Relaxed structures: PtSSe

Biaxial strain was applied to a sheet of PtSSe in its plane. Positive strain is tensile. Only the atoms relaxed in the strained cells.

A sheet of PtSSe, -2% biaxial strain in its plane, relaxed in PBEsol (GPAW):
3
Lattice="3.5421 0 0 -1.7711 3.0676 0 0 0 15.4893" pbc="T T F"
Se 0 0 6.437
Pt 1.771 1.023 7.815
S 0 2.045 9.049

A sheet of PtSSe, -1% biaxial strain in its plane, relaxed in PBEsol (GPAW):
3
Lattice="3.5783 0 0 -1.7891 3.0989 0 0 0 15.4893" pbc="T T F"
Se 0 0 6.459
Pt 1.789 1.033 7.814
S 0 2.066 9.028

A sheet of PtSSe, +1% biaxial strain in its plane, relaxed in PBEsol (GPAW):
3
Lattice="3.6506 0 0 -1.8253 3.1615 0 0 0 15.4893" pbc="T T F"
Se 0 0 6.504
Pt 1.825 1.054 7.81
S 0 2.108 8.987

A sheet of PtSSe, +2% biaxial strain in its plane, relaxed in PBEsol (GPAW):
3
Lattice="3.6867 0 0 -1.8434 3.1928 0 0 0 15.4893" pbc="T T F"
Se 0 0 6.525
Pt 1.843 1.064 7.809
S 0 2.129 8.967
